Relaxed structures: Sr3Bi2

In Sr3Bi2, every Sr atom was replaced by Ca, Ba or Eu. Each began in the structure of Sr3Bi2, and the atoms and the lattice relaxed within its symmetry.

Sr3Bi2 (P-3m1), relaxed in PBEsol+U (VASP):
{"group": "P-3m1", "cell": {"a": 5.635, "c": 7.168}, "sites": [["Bi", "2d", "1/3", "2/3", 0.7917], ["Sr", "1a", 0, 0, 0], ["Sr", "2d", "1/3", "2/3", 0.3147]]}

Sr3Bi2 (P-3m1), relaxed in HSE12s (our DFT code):
{"group": "P-3m1", "cell": {"a": 5.642, "c": 7.411}, "sites": [["Bi", "2d", "1/3", "2/3", 0.7869], ["Sr", "1a", 0, 0, 0], ["Sr", "2d", "1/3", "2/3", 0.3192]]}

Ca3Bi2 (P-3m1), relaxed in PBEsol+U (VASP):
{"group": "P-3m1", "cell": {"a": 5.317, "c": 6.924}, "sites": [["Bi", "2d", "1/3", "2/3", 0.7892], ["Ca", "1a", 0, 0, 0], ["Ca", "2d", "1/3", "2/3", 0.3194]]}

Ca3Bi2 (P-3m1), relaxed in HSE06 (our DFT code) (doubtful: it relaxed to a cell whose proportions differ from the given one's by over 8%):
{"group": "P-3m1", "cell": {"a": 5.212, "c": 7.617}, "sites": [["Bi", "2d", "1/3", "2/3", 0.7794], ["Ca", "1a", 0, 0, 0], ["Ca", "2d", "1/3", "2/3", 0.3414]]}

Ca3Bi2 (P-3m1), relaxed in HSE12s (our DFT code) (doubtful: it relaxed to a cell whose proportions differ from the given one's by over 8%):
{"group": "P-3m1", "cell": {"a": 5.214, "c": 7.654}, "sites": [["Bi", "2d", "1/3", "2/3", 0.7786], ["Ca", "1a", 0, 0, 0], ["Ca", "2d", "1/3", "2/3", 0.342]]}

Ba3Bi2 (P-3m1), relaxed in PBEsol+U (VASP):
{"group": "P-3m1", "cell": {"a": 5.941, "c": 7.326}, "sites": [["Ba", "1a", 0, 0, 0], ["Ba", "2d", "1/3", "2/3", 0.3021], ["Bi", "2d", "1/3", "2/3", 0.7906]]}

Ba3Bi2 (P-3m1), relaxed in HSE06 (our DFT code):
{"group": "P-3m1", "cell": {"a": 5.99, "c": 7.525}, "sites": [["Ba", "1a", 0, 0, 0], ["Ba", "2d", "1/3", "2/3", 0.3057], ["Bi", "2d", "1/3", "2/3", 0.7885]]}

Ba3Bi2 (P-3m1), relaxed in HSE12s (our DFT code):
{"group": "P-3m1", "cell": {"a": 5.993, "c": 7.527}, "sites": [["Ba", "1a", 0, 0, 0], ["Ba", "2d", "1/3", "2/3", 0.3054], ["Bi", "2d", "1/3", "2/3", 0.7883]]}

Eu3Bi2 (P-3m1), spin-polarized, relaxed in PBEsol+U (VASP):
{"group": "P-3m1", "cell": {"a": 5.589, "c": 6.968}, "sites": [["Bi", "2d", "1/3", "2/3", 0.79], ["Eu", "1a", 0, 0, 0], ["Eu", "2d", "1/3", "2/3", 0.3078]]}

Eu3Bi2 (P-3m1), spin-polarized, relaxed in r2SCAN (VASP):
{"group": "P-3m1", "cell": {"a": 5.587, "c": 6.959}, "sites": [["Bi", "2d", "1/3", "2/3", 0.7855], ["Eu", "1a", 0, 0, 0], ["Eu", "2d", "1/3", "2/3", 0.3042]]}

Eu3Bi2 (P-3m1), spin-polarized, relaxed in HSE06 (our DFT code):
{"group": "P-3m1", "cell": {"a": 5.63, "c": 7.181}, "sites": [["Bi", "2d", "1/3", "2/3", 0.7878], ["Eu", "1a", 0, 0, 0], ["Eu", "2d", "1/3", "2/3", 0.3119]]}

Eu3Bi2 (P-3m1), spin-polarized, relaxed in HSE12s (our DFT code):
{"group": "P-3m1", "cell": {"a": 5.646, "c": 7.235}, "sites": [["Bi", "2d", "1/3", "2/3", 0.7874], ["Eu", "1a", 0, 0, 0], ["Eu", "2d", "1/3", "2/3", 0.3127]]}

Ba3Bi2 (P-3m1), held on the lattice of Sr3Bi2, relaxed in PBEsol (our DFT code):
{"group": "P-3m1", "cell": {"a": 5.624, "c": 7.153}, "sites": [["Ba", "1a", 0, 0, 0], ["Ba", "2d", "1/3", "2/3", 0.3118], ["Bi", "2d", "1/3", "2/3", 0.7954]]}

Ba3Bi2 (P-3m1), held on the lattice of Sr3Bi2, relaxed in PBEsol+U (VASP):
{"group": "P-3m1", "cell": {"a": 5.635, "c": 7.165}, "sites": [["Ba", "1a", 0, 0, 0], ["Ba", "2d", "1/3", "2/3", 0.3117], ["Bi", "2d", "1/3", "2/3", 0.7955]]}

Ba3Bi2 (P-3m1), held on the lattice of Sr3Bi2, relaxed in r2SCAN (VASP):
{"group": "P-3m1", "cell": {"a": 5.637, "c": 7.427}, "sites": [["Ba", "1a", 0, 0, 0], ["Ba", "2d", "1/3", "2/3", 0.3187], ["Bi", "2d", "1/3", "2/3", 0.7925]]}

Ba3Bi2 (P-3m1), held on the lattice of Sr3Bi2, relaxed in HSE06 (our DFT code):
{"group": "P-3m1", "cell": {"a": 5.637, "c": 7.412}, "sites": [["Ba", "1a", 0, 0, 0], ["Ba", "2d", "1/3", "2/3", 0.3183], ["Bi", "2d", "1/3", "2/3", 0.7936]]}

Ba3Bi2 (P-3m1), held on the lattice of Sr3Bi2, relaxed in HSE12s (our DFT code):
{"group": "P-3m1", "cell": {"a": 5.637, "c": 7.424}, "sites": [["Ba", "1a", 0, 0, 0], ["Ba", "2d", "1/3", "2/3", 0.3185], ["Bi", "2d", "1/3", "2/3", 0.7934]]}
